Relaxed structures: Zn2In2O5

In Zn2In2O5, every Zn atom was replaced by Mg or Cd. Each began in the structure of Zn2In2O5, and the atoms and the lattice relaxed within its symmetry.

Zn2In2O5 (R3m), relaxed in LDA (CP2K):
{"group": "R3m", "cell": {"a": 3.42, "c": 33.719}, "sites": [["In", "3a", 0, 0, 0.4205], ["In", "3a", 0, 0, 0.5866], ["O", "3a", 0, 0, 0.0569], ["O", "3a", 0, 0, 0.5222], ["O", "3a", 0, 0, 0.6507], ["O", "3a", 0, 0, 0.7833], ["O", "3a", 0, 0, 0.919], ["Zn", "3a", 0, 0, 0.8408], ["Zn", "3a", 0, 0, 0.9996]]}

Mg2In2O5 (R3m), relaxed in PBEsol (our DFT code):
{"group": "R3m", "cell": {"a": 3.456, "c": 33.821}, "sites": [["In", "3a", 0, 0, 0.4207], ["In", "3a", 0, 0, 0.5865], ["Mg", "3a", 0, 0, 0.842], ["Mg", "3a", 0, 0, 0.9987], ["O", "3a", 0, 0, 0.0567], ["O", "3a", 0, 0, 0.5226], ["O", "3a", 0, 0, 0.6501], ["O", "3a", 0, 0, 0.7838], ["O", "3a", 0, 0, 0.9185]]}

Mg2In2O5 (R3m), relaxed in LDA (CP2K):
{"group": "R3m", "cell": {"a": 3.444, "c": 33.652}, "sites": [["In", "3a", 0, 0, 0.4135], ["In", "3a", 0, 0, 0.5791], ["Mg", "3a", 0, 0, 0.0011], ["Mg", "3a", 0, 0, 0.1579], ["O", "3a", 0, 0, 0.082], ["O", "3a", 0, 0, 0.2163], ["O", "3a", 0, 0, 0.3501], ["O", "3a", 0, 0, 0.4773], ["O", "3a", 0, 0, 0.943]]}

Cd2In2O5 (R3m), relaxed in LDA (CP2K):
{"group": "R3m", "cell": {"a": 3.525, "c": 36.12}, "sites": [["Cd", "3a", 0, 0, 0.0002], ["Cd", "3a", 0, 0, 0.1598], ["In", "3a", 0, 0, 0.4134], ["In", "3a", 0, 0, 0.5799], ["O", "3a", 0, 0, 0.0802], ["O", "3a", 0, 0, 0.22], ["O", "3a", 0, 0, 0.3542], ["O", "3a", 0, 0, 0.4727], ["O", "3a", 0, 0, 0.94]]}

Cd2In2O5 (R3m), held on the lattice of Zn2In2O5, relaxed in HSE06 (our DFT code):
{"group": "R3m", "cell": {"a": 3.429, "c": 34.238}, "sites": [["Cd", "3a", 0, 0, 0.8403], ["Cd", "3a", 0, 0, 0.9998], ["In", "3a", 0, 0, 0.4202], ["In", "3a", 0, 0, 0.5866], ["O", "3a", 0, 0, 0.0604], ["O", "3a", 0, 0, 0.5263], ["O", "3a", 0, 0, 0.6467], ["O", "3a", 0, 0, 0.7797], ["O", "3a", 0, 0, 0.9197]]}

Cd2In2O5 (R3m), held on the lattice of Zn2In2O5, relaxed in PBEsol (our DFT code):
{"group": "R3m", "cell": {"a": 3.434, "c": 34.036}, "sites": [["Cd", "3a", 0, 0, 0.0003], ["Cd", "3a", 0, 0, 0.1597], ["In", "3a", 0, 0, 0.4134], ["In", "3a", 0, 0, 0.5798], ["O", "3a", 0, 0, 0.0803], ["O", "3a", 0, 0, 0.2205], ["O", "3a", 0, 0, 0.3529], ["O", "3a", 0, 0, 0.4741], ["O", "3a", 0, 0, 0.9395]]}

Cd2In2O5 (R3m), held on the lattice of Zn2In2O5, relaxed in r2SCAN (our DFT code):
{"group": "R3m", "cell": {"a": 3.433, "c": 34.106}, "sites": [["Cd", "3a", 0, 0, 0.8403], ["Cd", "3a", 0, 0, 0.9997], ["In", "3a", 0, 0, 0.4202], ["In", "3a", 0, 0, 0.5866], ["O", "3a", 0, 0, 0.0605], ["O", "3a", 0, 0, 0.5262], ["O", "3a", 0, 0, 0.6468], ["O", "3a", 0, 0, 0.7795], ["O", "3a", 0, 0, 0.9197]]}

Cd2In2O5 (R3m), held on the lattice of Zn2In2O5, relaxed in LDA (CP2K):
{"group": "R3m", "cell": {"a": 3.42, "c": 33.719}, "sites": [["Cd", "3a", 0, 0, 0.8402], ["Cd", "3a", 0, 0, 0.9998], ["In", "3a", 0, 0, 0.4201], ["In", "3a", 0, 0, 0.5866], ["O", "3a", 0, 0, 0.0608], ["O", "3a", 0, 0, 0.5258], ["O", "3a", 0, 0, 0.6473], ["O", "3a", 0, 0, 0.7792], ["O", "3a", 0, 0, 0.9197]]}
